Relaxed structures: In2Al2PSb3

In In2Al2PSb3, every Sb atom was replaced by As or Bi. Each began in the structure of In2Al2PSb3, and the atoms and the lattice relaxed within its symmetry.

In2Al2PAs3 (Pmm2), relaxed in PBEsol (VASP):
{"group": "Pmm2", "cell": {"a": 4.124, "b": 8.224, "c": 5.825}, "sites": [["Al", "2g", 0, 0.257, 0.9959], ["As", "1a", 0, 0, 0.7715], ["As", "2h", 0.5, 0.2542, 0.2288], ["In", "1c", 0.5, 0, 0.4962], ["In", "1d", 0.5, 0.5, 0.5127], ["P", "1b", 0, 0.5, 0.7702]]}

In2Al2PBi3 (Pmm2), held on the lattice of In2Al2PSb3, relaxed in PBEsol (VASP):
{"group": "Pmm2", "cell": {"a": 4.379, "b": 8.71, "c": 6.142}, "sites": [["Al", "2g", 0, 0.2779, 0.9826], ["Bi", "1a", 0, 0, 0.7744], ["Bi", "2h", 0.5, 0.2659, 0.2316], ["In", "1c", 0.5, 0, 0.4858], ["In", "1d", 0.5, 0.5, 0.5475], ["P", "1b", 0, 0.5, 0.7639]]}
